Sr2LaVO6 (I4/m)

The starting structure is that of Sr2YTaO6 (I4/m), with Ta replaced by V, and Y replaced by La.

VASP relaxed the atoms and the lattice in PBE+U, with PBE PAW potentials (O, V_pv, Sr_sv, La), a 520 eV cutoff, Gaussian smearing of 0.05 eV, U = 3.25 eV on V d and 5×5×5 k-points along the computed cell's own vectors. r2SCAN was run once at that geometry, with no U, from the same starting spins. The spins are collinear and spin–orbit coupling is left out, so no moment has an orbital part. An atom's moment is the part within a sphere round it, so the atoms' moments needn't add up to the cell's.

Computing times, on virtual CPUs of a shared server
Method | k-points | Work | Runs | Total CPU time
PBE+U (VASP) | 5×5×5 | 1 cell of 10 atoms, relaxed | 6 | 5.7 h
r2SCAN (VASP) | 5×5×5 | 1 cell of 10 atoms, fixed geometry | 1 | 17 min
A total includes any relaxation, mostly from another method's geometry, and further runs for band edges, spin states, other properties or references, whose cells and meshes can differ.

A machine-learned potential finds that the relaxed structure, once disturbed, distorts and gains about 14 meV per atom or more. The PBE+U formation energy is against the pure elements, each relaxed by the same method but with no U on V. It includes the fitted corrections of Wang et al. (2021) that the Materials Project uses: −0.687 eV for each O and −1.700 eV for each V. In a test on known compounds, such values lay typically 0.05 eV per atom from measured enthalpies, and over 0.18 in one case of ten. It doesn't show whether the crystal is stable against other compounds.

Net spin moment of the 10-atom cell: PBE+U gives 0.00 μB, r2SCAN gives 0.00 μB
Formation energy: PBE+U gives −3.093 eV/atom
Volume: PBE+U gives 14.60 Å³ per atom

In PBE+U the state given has no atom with a moment of 0.1 μB or more, and a gap at the computed k-points. Its spins started with sizes of 3 μB on V. The crystal was first relaxed from a start with parallel spins, and two other patterns of signs were then tried at that geometry. Both ended with much the same moments as the first. An order that wasn't tried may lie lower. The relaxation kept the symmetry of the atoms and their starting spins. Any distortions of under 0.02 Å were then averaged out.

The crystal is tetragonal, I4/m (No. 87), with a = 5.856 Å, c = 8.518 Å. These and the sites are of the conventional cell, and the computed one has 10 atoms.

Element | Site | Position | Spin moment in PBE+U (μB) | Spin moment in r2SCAN (μB)
O | 4e | 0, 0, 0.2737 | 0.00 | 0.00
O | 8h | 0.2121, 0.3451, 0 | 0.00 | 0.00
V | 2b | 0, 0, 1/2 | 0.00 | 0.00
Sr | 4d | 0, 1/2, 1/4 | 0.00 | 0.00
La | 2a | 0, 0, 0 | 0.00 | 0.00